Relaxed structures: ZnSnO3

In ZnSnO3, every Sn atom was replaced by Si or W. Each began in the structure of ZnSnO3, and the atoms and the lattice relaxed within its symmetry.

ZnWO3 (R-3c), relaxed in PBEsol (VASP):
{"group": "R-3c", "cell": {"a": 5.421, "c": 12.422}, "sites": [["O", "18e", 0, 0.3695, 0.75], ["W", "6b", 0, 0, 0], ["Zn", "6a", 0, 0, 0.25]]}
